Crystal record: Ba4Ru2TaNbO12 (I4/mmm)

This crystal was modelled from Ba2BiNbO6 (P4/mmm; itself made from BaTiO3 by substitution) by replacing Bi by Ru, then replacing 50% of the Nb by Ta in an ordered pattern.

We optimised the atoms and lattice with plane-wave PBEsol in VASP, keeping the symmetry. We then ran r2SCAN (VASP) on the result. For comparison we relaxed it with the machine-learned potential MACE-MPA-0.

Computing times, on virtual CPUs of a shared server
Method | k-points | One run
PBEsol (VASP) | 5×5×5 | 4.1 min on 16 CPUs
r2SCAN (VASP) | 5×5×5 | 7.9 min on 12 CPUs
MACE-MPA-0 | n/a | 1.2 s on 1 CPU
One run is the wall time to compute the 20-atom cell from scratch, at fixed geometry with those k-points, plus any analysis of its bands, orbitals and charges, which differs between methods.

PBEsol often misses the gap of magnetic compounds like this one. Bulk Ba4Ru2TaNbO12 was computed with parallel spins. At its relaxed geometry under PBEsol, one antiparallel start ends within 15 meV per magnetic atom, so the true order is left open.

The crystal is tetragonal (I4/mmm). Its primitive cell in fractional coordinates:
a, b, c = 5.718, 5.718, 8.971 Å; α, β, γ = 108.58°, 108.58°, 90°
O 0.1225 0.1225 0.245
O 0.6221 0.6221 0.2442
O 0.7507 0.7507 0
O 0.2493 0.2493 0
O 0.2493 0.7507 0
O 0.7507 0.2493 0
O 0.3779 0.3779 0.7558
O 0.8775 0.8775 0.755
O 0 0 0.5
O 0.5 0.5 0.5
O 0.5 0 0.5
O 0 0.5 0.5
Ta 0 0 0
Nb 0.5 0.5 0
Ba 0.134 0.634 0.268
Ba 0.634 0.134 0.268
Ba 0.366 0.866 0.732
Ba 0.866 0.366 0.732
Ru 0.2504 0.2504 0.5008
Ru 0.7496 0.7496 0.4992

At 0 K, MACE-MPA-0 finds no imaginary vibration in a supercell of 80 atoms.

Property | PBEsol | MACE-MPA-0 | r2SCAN
Formation energy (eV/atom) | −2.557 | −2.501 | n/a
Spin moment per atom (μB) | 0.10 | n/a | 0.12
Volume per atom (Å³) | 13.09 | 14.03 | n/a
Bulk modulus (GPa) | n/a | 156 | n/a

It has no band gap in PBEsol, and the states at the Fermi level are mainly Ru d.